Relaxed structures: BiMoN3

Biaxial strain was applied to BiMoN3 in the (001) plane. Positive strain is tensile. Indices refer to the conventional cell of the ordered crystal (Cmcm). The atoms and the rest of the lattice relaxed, so that the only stress is the imposed one.

BiMoN3 (Cmcm), relaxed in LDA (VASP):
{"group": "Cmcm", "cell": {"a": 3.547, "b": 12.959, "c": 6.009}, "sites": [["Bi", "4c", 0, 0.1794, 0.75], ["Mo", "4c", 0, 0.4488, 0.75], ["N", "4c", 0, 0.0071, 0.75], ["N", "8f", 0, 0.3625, 0.5115]]}

BiMoN3 (Cmcm), relaxed in HISS (our DFT code):
{"group": "Cmcm", "cell": {"a": 3.493, "b": 13.46, "c": 6.116}, "sites": [["Bi", "4c", 0, 0.1669, 0.75], ["Mo", "4c", 0, 0.439, 0.75], ["N", "4c", 0, 0.0023, 0.75], ["N", "8f", 0, 0.36, 0.5179]]}

BiMoN3 (Cmcm), relaxed in WC (SIESTA):
{"group": "Cmcm", "cell": {"a": 3.573, "b": 13.132, "c": 6.116}, "sites": [["Bi", "4c", 0, 0.181, 0.75], ["Mo", "4c", 0, 0.4459, 0.75], ["N", "4c", 0, 0.0048, 0.75], ["N", "8f", 0, 0.3591, 0.5148]]}

BiMoN3 (Cmcm), -1% biaxial strain in the (001) plane, relaxed in HSE06 (our DFT code):
{"group": "Cmcm", "cell": {"a": 3.469, "b": 13.323, "c": 6.173}, "sites": [["Bi", "4c", 0, 0.1721, 0.75], ["Mo", "4c", 0, 0.4378, 0.75], ["N", "4c", 0, 0.0028, 0.75], ["N", "8f", 0, 0.3559, 0.52]]}

BiMoN3 (Cmcm), -1% biaxial strain in the (001) plane, relaxed in PBEsol (our DFT code):
{"group": "Cmcm", "cell": {"a": 3.498, "b": 13.031, "c": 6.125}, "sites": [["Bi", "4c", 0, 0.1799, 0.75], ["Mo", "4c", 0, 0.4436, 0.75], ["N", "4c", 0, 0.0061, 0.75], ["N", "8f", 0, 0.3573, 0.5168]]}

BiMoN3 (Cmcm), -1% biaxial strain in the (001) plane, relaxed in r2SCAN (our DFT code):
{"group": "Cmcm", "cell": {"a": 3.482, "b": 13.326, "c": 6.191}, "sites": [["Bi", "4c", 0, 0.1742, 0.75], ["Mo", "4c", 0, 0.4389, 0.75], ["N", "4c", 0, 0.0038, 0.75], ["N", "8f", 0, 0.3561, 0.5186]]}

BiMoN3 (Cmcm), -2% biaxial strain in the (001) plane, relaxed in HSE06 (our DFT code):
{"group": "Cmcm", "cell": {"a": 3.434, "b": 13.189, "c": 6.205}, "sites": [["Bi", "4c", 0, 0.175, 0.75], ["Mo", "4c", 0, 0.4374, 0.75], ["N", "4c", 0, 0.0039, 0.75], ["N", "8f", 0, 0.3542, 0.5218]]}

BiMoN3 (Cmcm), -2% biaxial strain in the (001) plane, relaxed in PBEsol (our DFT code):
{"group": "Cmcm", "cell": {"a": 3.463, "b": 12.9, "c": 6.161}, "sites": [["Bi", "4c", 0, 0.1825, 0.75], ["Mo", "4c", 0, 0.4435, 0.75], ["N", "4c", 0, 0.0074, 0.75], ["N", "8f", 0, 0.3561, 0.5185]]}

BiMoN3 (Cmcm), -2% biaxial strain in the (001) plane, relaxed in r2SCAN (our DFT code):
{"group": "Cmcm", "cell": {"a": 3.447, "b": 13.192, "c": 6.224}, "sites": [["Bi", "4c", 0, 0.1771, 0.75], ["Mo", "4c", 0, 0.4386, 0.75], ["N", "4c", 0, 0.0048, 0.75], ["N", "8f", 0, 0.3545, 0.5204]]}

BiMoN3 (Cmcm), -3% biaxial strain in the (001) plane, relaxed in HSE06 (our DFT code):
{"group": "Cmcm", "cell": {"a": 3.399, "b": 13.054, "c": 6.239}, "sites": [["Bi", "4c", 0, 0.1778, 0.75], ["Mo", "4c", 0, 0.4373, 0.75], ["N", "4c", 0, 0.0052, 0.75], ["N", "8f", 0, 0.353, 0.5234]]}

BiMoN3 (Cmcm), -3% biaxial strain in the (001) plane, relaxed in PBEsol (our DFT code):
{"group": "Cmcm", "cell": {"a": 3.428, "b": 12.768, "c": 6.2}, "sites": [["Bi", "4c", 0, 0.185, 0.75], ["Mo", "4c", 0, 0.4438, 0.75], ["N", "4c", 0, 0.0089, 0.75], ["N", "8f", 0, 0.3555, 0.52]]}

BiMoN3 (Cmcm), -3% biaxial strain in the (001) plane, relaxed in r2SCAN (our DFT code):
{"group": "Cmcm", "cell": {"a": 3.412, "b": 13.057, "c": 6.259}, "sites": [["Bi", "4c", 0, 0.1797, 0.75], ["Mo", "4c", 0, 0.4386, 0.75], ["N", "4c", 0, 0.0062, 0.75], ["N", "8f", 0, 0.3533, 0.5221]]}

BiMoN3 (Cmcm), -3% biaxial strain in the (001) plane, relaxed in LDA (VASP):
{"group": "Cmcm", "cell": {"a": 3.441, "b": 12.57, "c": 6.116}, "sites": [["Bi", "4c", 0, 0.187, 0.75], ["Mo", "4c", 0, 0.4483, 0.75], ["N", "4c", 0, 0.0107, 0.75], ["N", "8f", 0, 0.3587, 0.5166]]}

BiMoN3 (Cmcm), -3% biaxial strain in the (001) plane, relaxed in HISS (our DFT code):
{"group": "Cmcm", "cell": {"a": 3.389, "b": 13.05, "c": 6.207}, "sites": [["Bi", "4c", 0, 0.1754, 0.75], ["Mo", "4c", 0, 0.4371, 0.75], ["N", "4c", 0, 0.0049, 0.75], ["N", "8f", 0, 0.3543, 0.5231]]}

BiMoN3 (Cmcm), -3% biaxial strain in the (001) plane, relaxed in WC (SIESTA):
{"group": "Cmcm", "cell": {"a": 3.465, "b": 12.74, "c": 6.235}, "sites": [["Bi", "4c", 0, 0.1879, 0.75], ["Mo", "4c", 0, 0.4464, 0.75], ["N", "4c", 0, 0.009, 0.75], ["N", "8f", 0, 0.3572, 0.5187]]}

BiMoN3 (Cmcm), -3% biaxial strain in the (001) plane, other dimensions held, relaxed in HSE06 (our DFT code):
{"group": "Cmcm", "cell": {"a": 3.399, "b": 13.054, "c": 6.144}, "sites": [["Bi", "4c", 0, 0.1787, 0.75], ["Mo", "4c", 0, 0.439, 0.75], ["N", "4c", 0, 0.0061, 0.75], ["N", "8f", 0, 0.354, 0.5213]]}

BiMoN3 (Cmcm), -3% biaxial strain in the (001) plane, other dimensions held, relaxed in PBEsol (our DFT code):
{"group": "Cmcm", "cell": {"a": 3.428, "b": 12.768, "c": 6.091}, "sites": [["Bi", "4c", 0, 0.1859, 0.75], ["Mo", "4c", 0, 0.446, 0.75], ["N", "4c", 0, 0.0101, 0.75], ["N", "8f", 0, 0.3568, 0.5174]]}

BiMoN3 (Cmcm), -3% biaxial strain in the (001) plane, other dimensions held, relaxed in r2SCAN (our DFT code):
{"group": "Cmcm", "cell": {"a": 3.412, "b": 13.057, "c": 6.161}, "sites": [["Bi", "4c", 0, 0.1806, 0.75], ["Mo", "4c", 0, 0.4402, 0.75], ["N", "4c", 0, 0.0071, 0.75], ["N", "8f", 0, 0.3543, 0.52]]}
